Magnetic moments of GdPd2C2 (Fddd)

The starting structure is that of CaIr2B2 (Fddd), with Ca replaced by Gd, Ir replaced by Pd, and B replaced by C.

VASP relaxed the atoms and the lattice in PBE+U, with PBE PAW potentials (C, Pd, Gd), a 520 eV cutoff, Gaussian smearing of 0.1 eV, U = 6 eV on Gd f and 6×6×6 k-points along the computed cell's own vectors. The spins are collinear and spin–orbit coupling is left out, so no moment has an orbital part. An atom's moment is the part within a sphere round it, so the atoms' moments needn't add up to the cell's. In a test, a search of spin orders like the one below ended with antiparallel spins for three in four known antiferromagnets, and with parallel ones for seven in eight ferromagnets.

Computing times, on virtual CPUs of a shared server
Method | k-points | Work | Runs | Total CPU time
PBE+U (VASP) | 6×6×6 | 1 cell of 10 atoms, relaxed | 5 | 10 h
A total includes any relaxation, mostly from another method's geometry, and further runs for band edges, spin states, other properties or references, whose cells and meshes can differ.

A machine-learned potential finds that the relaxed structure, once disturbed, distorts and gains about 111 meV per atom or more. The atoms moved far, or the cell changed much in shape, as it relaxed. So its bonds may not be those of the starting structure. The PBE+U formation energy is against the pure elements, each relaxed by the same method, and has no fitted corrections. In a test on known compounds, such values lay typically 0.05 eV per atom from measured enthalpies, and over 0.18 in one case of ten.

Property | Method and value
Net spin moment of the 10-atom cell | PBE+U gives 14.28 μB
Formation energy | PBE+U gives 0.426 eV/atom
Volume | PBE+U gives 14.58 Å³ per atom

In PBE+U the state given has parallel spins, and no gap or one of under 0.1 eV. Its spins started with sizes of 7 μB on Gd. The crystal was first relaxed from a start with parallel spins, and two other patterns of signs were then tried at that geometry. The first state is the one given. The nearest other had antiparallel spins that cancel, and lay 4 meV per atom of Gd above it. So small a difference leaves the true order open. The relaxation kept the symmetry of the atoms and their starting spins. Any distortions of under 0.02 Å were then averaged out.

As the formation energy is positive, the crystal is unstable against its elements in this method.

The crystal is orthorhombic, Fddd (No. 70, origin choice 1), with a = 6.940 Å, b = 9.083 Å, c = 9.251 Å. These and the sites are of the conventional cell, and the computed one has 10 atoms.

Element | Site | Position | Spin moment in PBE+U (μB)
C | 16g | 0, 0, 0.2884 | −0.02
Pd | 16f | 0, 0.3542, 0 | −0.01
Gd | 8a | 0, 0, 0 | 6.91